Tetragonal BaLiPt from first principles

This crystal was built from BaCaPt (P4/nmm) by replacing Ca by Li.

How was it computed?
PBEsol: plane-wave DFT (VASP), gave the structure
HSE06: hybrid DFT (VASP), at the PBEsol geometry
PET-MAD-S 1.6: machine-learned potential, relaxed for itself
r2SCAN: meta-GGA DFT (VASP), relaxed for itself

Computing times, on virtual CPUs of a shared Intel Xeon server
Method | k-points | One run
PBEsol (VASP) | 7×7×4 | 69 s on 1 CPU
r2SCAN (VASP) | 7×7×4 | 3.4 min on 1 CPU
HSE06 (VASP) | 8×8×4 | 9.6 min on 16 CPUs
PET-MAD-S 1.6 | n/a | under 1 s on 1 CPU
One run is the wall time to compute the 6-atom cell from scratch, at fixed geometry with those k-points, plus any analysis of its bands, orbitals and charges, which differs between methods. HSE06 (VASP) takes its exact exchange from every second k-point along each axis.

HSE06 tends to make a metal's bands too wide and its moments too large, so a GGA is often nearer to measurement. The density of states is a broadened average over interpolated bands, and can be 20% or more from the value at the Fermi level itself.

What does the calculation predict?
Property | PBEsol | HSE06 | PET-MAD-S 1.6 | r2SCAN
Formation energy (eV/atom) | −0.540 | n/a | −0.672 | −0.645
Volume per atom (Å³) | 23.46 | n/a | 24.63 | 24.47
Bulk modulus (GPa) | 40 | n/a | 37 | n/a
Density of states at E_F (states/eV per atom) | 0.48 | 0.38 | n/a | 0.49
Shear modulus (GPa) | 18 | n/a | 16 | n/a
Debye temperature from elasticity (K) | 176 | n/a | 167 | n/a
Highest phonon at Γ (cm⁻¹) | 362 | n/a | 367 | n/a

It has no band gap in PBEsol. It has none in HSE06 either. In GPAW, PBEsol gives a volume per atom of 23.97 Å³. Local-orbital BLYP in the program SIESTA disagrees on the formation energy, giving −0.851 eV/atom.

What is known of its stability?
At 0 K, PBEsol finds no imaginary vibration at the zone centre.

Where are the atoms?
Tetragonal, P4/nmm (No. 129, origin choice 1), with a = 4.338 Å, c = 7.478 Å
Li 2a (0, 0, 0)
Ba 2c (1/2, 0, 0.331)
Pt 2c (0, 1/2, 0.221)